Relaxed structures: CsPbI3

One point defect at a time was put into CsPbI3: Cs vacancy; Pb vacancy; I-on-Pb antisite. The perfect cell has 30 atoms. Its lattice was held, and the atoms relaxed.

A neutral Cs vacancy in CsPbI3 (Cmcm), 30-atom cell, relaxed in r2SCAN:
{"group": "Amm2", "cell": {"a": 12.404, "b": 14.344, "c": 15.841}, "sites": [["Cs", "2b", 0.5, 0, 0.0893], ["Cs", "4d", 0, 0.1855, 0.0838], ["Cs", "4e", 0.5, 0.1614, 0.5783], ["I", "2a", 0, 0, 0.2655], ["I", "2b", 0.5, 0, 0.3759], ["I", "4c", 0.2095, 0, 0.976], ["I", "4c", 0.2883, 0, 0.6988], ["I", "4d", 0, 0.1648, 0.793], ["I", "4e", 0.5, 0.1633, 0.8879], ["I", "8f", 0.2134, 0.163, 0.4656], ["I", "8f", 0.2917, 0.1749, 0.196], ["Pb", "4c", 0.2451, 0, 0.3306], ["Pb", "8f", 0.2494, 0.1648, 0.8358]]}

A neutral Cs vacancy in CsPbI3 (Cmcm), 30-atom cell, relaxed in PBEsol:
{"group": "Amm2", "cell": {"a": 12.272, "b": 14.097, "c": 15.358}, "sites": [["Cs", "2b", 0.5, 0, 0.088], ["Cs", "4d", 0, 0.1843, 0.0828], ["Cs", "4e", 0.5, 0.1627, 0.58], ["I", "2a", 0, 0, 0.2673], ["I", "2b", 0.5, 0, 0.3766], ["I", "4c", 0.2111, 0, 0.9778], ["I", "4c", 0.2858, 0, 0.6942], ["I", "4d", 0, 0.1659, 0.7938], ["I", "4e", 0.5, 0.1634, 0.8862], ["I", "8f", 0.2162, 0.1641, 0.4697], ["I", "8f", 0.2897, 0.1722, 0.1933], ["Pb", "4c", 0.2457, 0, 0.3312], ["Pb", "8f", 0.2494, 0.1647, 0.8353]]}

A neutral Pb vacancy in CsPbI3 (Cmcm), 30-atom cell, spin-polarized, relaxed in r2SCAN:
{"group": "C2/m", "cell": {"a": 15.841, "b": 14.344, "c": 12.404, "beta": 90.0}, "sites": [["Cs", "4i", 0.2393, 0, 0.2403], ["Cs", "8j", 0.2429, 0.1654, 0.7565], ["I", "4i", 0.0385, 0, 0.7396], ["I", "4i", 0.1385, 0.5, 0.4594], ["I", "4i", 0.1404, 0.5, 0.0388], ["I", "8j", 0.0528, 0.339, 0.7498], ["I", "8j", 0.1338, 0.1767, 0.042], ["I", "8j", 0.1358, 0.1665, 0.4606], ["Pb", "2c", 0, 0, 0.5], ["Pb", "4g", 0, 0.3271, 0], ["Pb", "4h", 0, 0.3359, 0.5]]}

A neutral Pb vacancy in CsPbI3 (Cmcm), 30-atom cell, spin-polarized, relaxed in PBEsol:
{"group": "C2/m", "cell": {"a": 15.358, "b": 14.097, "c": 12.272, "beta": 90.0}, "sites": [["Cs", "4i", 0.2342, 0, 0.2411], ["Cs", "8j", 0.2401, 0.1641, 0.7528], ["I", "4i", 0.0367, 0, 0.7449], ["I", "4i", 0.1421, 0.5, 0.4619], ["I", "4i", 0.1458, 0.5, 0.0373], ["I", "8j", 0.0528, 0.342, 0.7499], ["I", "8j", 0.1388, 0.1806, 0.0386], ["I", "8j", 0.1388, 0.168, 0.4616], ["Pb", "2c", 0, 0, 0.5], ["Pb", "4g", 0, 0.334, 0], ["Pb", "4h", 0, 0.3362, 0.5]]}

A neutral I-on-Pb antisite in CsPbI3 (Cmcm), 30-atom cell, relaxed in r2SCAN:
{"group": "C2/m", "cell": {"a": 15.841, "b": 14.344, "c": 12.404, "beta": 90.0}, "sites": [["Cs", "4i", 0.2447, 0, 0.2394], ["Cs", "8j", 0.2451, 0.1625, 0.7389], ["I", "2a", 0, 0, 0], ["I", "4i", 0.0373, 0, 0.7422], ["I", "4i", 0.1326, 0.5, 0.049], ["I", "4i", 0.1375, 0.5, 0.4633], ["I", "8j", 0.0559, 0.3351, 0.7498], ["I", "8j", 0.1364, 0.1673, 0.4543], ["I", "8j", 0.1557, 0.1803, 0.0259], ["Pb", "2c", 0, 0, 0.5], ["Pb", "4g", 0, 0.3338, 0], ["Pb", "4h", 0, 0.3337, 0.5]]}

A neutral I-on-Pb antisite in CsPbI3 (Cmcm), 30-atom cell, relaxed in PBEsol:
{"group": "C2/m", "cell": {"a": 15.358, "b": 14.097, "c": 12.272, "beta": 90.0}, "sites": [["Cs", "4i", 0.2435, 0, 0.2387], ["Cs", "8j", 0.246, 0.1627, 0.7387], ["I", "2a", 0, 0, 0], ["I", "4i", 0.0349, 0, 0.7438], ["I", "4i", 0.1354, 0.5, 0.0487], ["I", "4i", 0.1407, 0.5, 0.4659], ["I", "8j", 0.0558, 0.3356, 0.7498], ["I", "8j", 0.1392, 0.1671, 0.4554], ["I", "8j", 0.1575, 0.1788, 0.0228], ["Pb", "2c", 0, 0, 0.5], ["Pb", "4g", 0, 0.3332, 0], ["Pb", "4h", 0, 0.3336, 0.5]]}
